Computed properties of RuZrCP (R3m)

RuZrCP was modelled from RuZrCN (R3m; itself made from HfZrCN by substitution) by replacing N by P.

How was it computed?
We optimised the atoms and lattice with plane-wave PBEsol in VASP, keeping the symmetry. For comparison we relaxed it with the machine-learned potential PET-OMAD-S.

Computing times, on virtual CPUs of a shared server
Method | k-points | One run
PBEsol (VASP) | 13×13×13 | 2 min on 1 CPU
TPSS (VASP) | 13×13×13 | 3.7 min on 2 CPUs
PET-OMAD-S | n/a | under 1 s on 1 CPU
One run is the wall time to compute the 4-atom cell from scratch, at fixed geometry with those k-points, plus any analysis of its bands, orbitals and charges, which differs between methods.

The formation energy's elemental references include diamond-cubic C and orthorhombic P. The plasma energy is the unscreened one, from the bands' slopes on the Fermi surface, which was sampled on a fine grid of its own, and not on the k-mesh. It is not the plasmon's energy, which is shifted by transitions between bands. Among metals that have been measured, Drude fits to optical data mostly come within 10% of such values for simple and noble metals. They are up to about 40% lower for transition metals and their compounds, and lower still for strongly correlated ones. The mean over directions is a root mean square. The product ρλ of resistivity and mean free path follows from the Fermi surface alone, which was sampled on a fine grid of its own, and not on the k-mesh. It assumes one mean free path λ for all electrons, and gives neither ρ nor λ by itself. The smaller it is, the less resistivity a thin film's or wire's surfaces add. As a guide to real films it is rough: among metals that have been measured, fits to resistivity against thickness match it for some, and are larger for most, at times tenfold. The mean over directions is a harmonic one.

Where are the atoms?
data_RuZrCP
_symmetry_space_group_name_H-M 'R3m'
_symmetry_Int_Tables_number 160
_cell_length_a 3.378
_cell_length_b 3.378
_cell_length_c 16.467
_cell_angle_alpha 90
_cell_angle_beta 90
_cell_angle_gamma 120
loop_
_atom_site_label
_atom_site_fract_x
_atom_site_fract_y
_atom_site_fract_z
C1 0 0 0.2627
P1 0 0 0.7388
Zr1 0 0 0.5212
Ru1 0 0 0.9773

What does the calculation predict?
Property | PBEsol | PET-OMAD-S
Formation energy (eV/atom) | −0.460 | −0.506
Volume per atom (Å³) | 13.56 | 13.38
Drude plasma energy (mean over directions), in eV | 3.65 | n/a
Resistivity times mean free path, ρλ (mean over directions), in 10⁻¹⁶ Ω m² | 14.5 | n/a

It has no band gap in PBEsol, and the states at the Fermi level are mainly Ru d and Zr d.

What is known of its stability?
At 0 K, PET-OMAD-S finds no imaginary vibration in a supercell of 16 atoms.